Relaxed structures: PdNiGe2

Shear strain was applied to PdNiGe2 between [100] and [001]. The strain is the decrease of the right angle between them, in hundredths of a radian. Indices refer to the conventional cell of the ordered crystal (Pmn21). Only the atoms relaxed in the strained cells.

PdNiGe2 (Pmn21), +1.8% shear strain between [100] and [001], relaxed in PBEsol (VASP):
{"group": "Pc", "cell": {"a": 3.519, "b": 5.536, "c": 6.883, "beta": 119.71}, "sites": [["Ge", "2a", 0.5913, 0.0743, 0.0882], ["Ge", "2a", 0.9113, 0.4431, 0.9149], ["Ni", "2a", 0.3095, 0.2531, 0.3097], ["Pd", "2a", 0.188, 0.239, 0.6872]]}

PdNiGe2 (Pmn21), +3.6% shear strain between [100] and [001], relaxed in PBEsol (VASP):
{"group": "Pc", "cell": {"a": 3.519, "b": 5.536, "c": 6.829, "beta": 118.93}, "sites": [["Ge", "2a", 0.5943, 0.0741, 0.0882], ["Ge", "2a", 0.9077, 0.4435, 0.9149], ["Ni", "2a", 0.309, 0.2532, 0.3095], ["Pd", "2a", 0.189, 0.239, 0.6874]]}

PdNiGe2 (Pmn21), +5.4% shear strain between [100] and [001], relaxed in PBEsol (VASP):
{"group": "Pc", "cell": {"a": 3.52, "b": 5.536, "c": 6.775, "beta": 118.16}, "sites": [["Ge", "2a", 0.5975, 0.0737, 0.088], ["Ge", "2a", 0.904, 0.4442, 0.9149], ["Ni", "2a", 0.3083, 0.2532, 0.3091], ["Pd", "2a", 0.1903, 0.2389, 0.6879]]}
